Monoclinic Al5GaNP3As2 from first principles

This crystal was modelled from Ga6NP3As2 (Pm; itself made from GaP by substitution) by replacing 83.3% of the Ga by Al in an ordered pattern.

VASP relaxed the cell in r2SCAN, with PBE PAW potentials (N, Al, P, Ga_d, As), a 520 eV cutoff, Gaussian smearing of 0.02 eV. That geometry also served for the hybrid HSE06 (VASP).

Computing times, on virtual CPUs of a shared Intel Xeon server
Method | k-points | One run
r2SCAN (VASP) | 4×7×3 | 4.1 min on 2 CPUs
mTASK (VASP) | 4×7×3 | 23 min on 1 CPU
PBE0 (VASP) | 2×4×2 | 4.6 min on 4 CPUs
HSE06 (VASP) | 2×4×2 | 5.1 min on 4 CPUs
One run is the wall time to compute the 12-atom cell from scratch, at fixed geometry with those k-points, plus any analysis of its bands, orbitals and charges, which differs between methods.

The formation energy's elemental references include orthorhombic P.

data_Al5GaNP3As2
_symmetry_space_group_name_H-M 'Pm'
_symmetry_Int_Tables_number 6
_cell_length_a 6.559
_cell_length_b 3.783
_cell_length_c 9.304
_cell_angle_alpha 90
_cell_angle_beta 90.27
_cell_angle_gamma 90
loop_
_atom_site_label
_atom_site_fract_x
_atom_site_fract_y
_atom_site_fract_z
N1 0.4952 0.5 0.2531
P1 0.6544 0 0.5638
P2 0.0002 0 0.2527
P3 0.344 0 0.9362
Al1 0.006 0 0.0036
Al2 0.2091 0.5 0.3172
Al3 0.3437 0 0.6822
Ga1 0.4985 0.5 0.0359
Al4 0.6281 0 0.3111
Al5 0.8218 0.5 0.6502
As1 0.8252 0.5 0.913
As2 0.1739 0.5 0.5811

At 0 K, the machine-learned potential PET-MAD-S 1.6 finds no imaginary vibration in a supercell of 48 atoms. Its r2SCAN energy of mixing from Ga6NP3As2 and Al6NP3As2 in the Pm structure is +17 meV/atom.

Property | r2SCAN | HSE06
Band gap (eV) | 0.55 | 0.89
Formation energy (eV/atom) | −0.623 | n/a
Volume per atom (Å³) | 19.24 | n/a
Harmonic-mean electron mass (m_e) | 0.229 | n/a

In r2SCAN the gap is direct; the valence edge is mainly As p and P p. PBE0 typically makes a semiconductor's gap 0.5 eV too wide. The hybrid PBE0 in the program VASP disagrees on the band gap, giving 1.56 eV. mTASK in the program VASP disagrees on the band gap, giving 1.42 eV.